Relaxed structures: Ga2SeS

The amount of Zn in Ga2SeS was varied, by putting it in place of one Ga atom (site 4 of 8) in cells of 48 and 16 atoms. In each cell the atoms and the lattice relaxed.

Ga2SeS (P3m1), relaxed in PBE+D3(BJ) (GPAW):
{"group": "P3m1", "cell": {"a": 3.694, "c": 31.351}, "sites": [["Ga", "1a", 0, 0, 0.0398], ["Ga", "1a", 0, 0, 0.4616], ["Ga", "1a", 0, 0, 0.5397], ["Ga", "1a", 0, 0, 0.9615], ["Ga", "1b", "1/3", "2/3", 0.2107], ["Ga", "1b", "1/3", "2/3", 0.2892], ["Ga", "1c", "2/3", "1/3", 0.7108], ["Ga", "1c", "2/3", "1/3", 0.789], ["S", "1a", 0, 0, 0.177], ["S", "1a", 0, 0, 0.3228], ["S", "1a", 0, 0, 0.677], ["S", "1c", "2/3", "1/3", 0.9278], ["Se", "1a", 0, 0, 0.828], ["Se", "1b", "1/3", "2/3", 0.4225], ["Se", "1b", "1/3", "2/3", 0.5787], ["Se", "1c", "2/3", "1/3", 0.0788]]}

Zn substituting for Ga (site 4 of 8) in Ga2SeS (P3m1), 4.17% Zn, spin-polarized, relaxed in PBE+D3(BJ) (GPAW):
{"group": "P31m", "cell": {"a": 6.421, "c": 30.889}, "sites": [["Ga", "1a", 0, 0, 0.0356], ["Ga", "1a", 0, 0, 0.4599], ["Ga", "1a", 0, 0, 0.5392], ["Ga", "2b", "1/3", "2/3", 0.0382], ["Ga", "2b", "1/3", "2/3", 0.4599], ["Ga", "2b", "1/3", "2/3", 0.5392], ["Ga", "2b", "1/3", "2/3", 0.9586], ["Ga", "3c", 0, 0.3334, 0.2083], ["Ga", "3c", 0, 0.3335, 0.2878], ["Ga", "3c", 0, 0.6664, 0.7927], ["Ga", "3c", 0, 0.6665, 0.7131], ["S", "1a", 0, 0, 0.3218], ["S", "1a", 0, 0, 0.6791], ["S", "1a", 0, 0, 0.8263], ["S", "2b", "1/3", "2/3", 0.3219], ["S", "2b", "1/3", "2/3", 0.679], ["S", "2b", "1/3", "2/3", 0.8264], ["S", "3c", 0, 0.3332, 0.0719], ["Se", "1a", 0, 0, 0.1692], ["Se", "2b", "1/3", "2/3", 0.1691], ["Se", "3c", 0, 0.3362, 0.9214], ["Se", "3c", 0, 0.6667, 0.4205], ["Se", "3c", 0, 0.6667, 0.5786], ["Zn", "1a", 0, 0, 0.9568]]}

Zn substituting for Ga (site 4 of 8) in Ga2SeS (P3m1), 12.5% Zn, spin-polarized, relaxed in PBE+D3(BJ) (GPAW):
16
Lattice="3.704 0 0 -1.852 3.2077 0 0 0 30.8669" pbc="T T T"
Zn 0 0 1.337
Se 1.852 1.069 2.395
S 0 0 5.327
Ga 0 2.138 6.373
Ga 0 2.138 8.833
S 0 0 9.886
Se 0 2.138 12.996
Ga 0 0 14.215
Ga 0 0 16.664
Se 0 2.138 17.883
S 0 0 20.941
Ga 1.852 1.069 21.995
Ga 1.852 1.069 24.449
Se 0 0 25.666
S 1.852 1.069 28.685
Ga 0 0 29.755
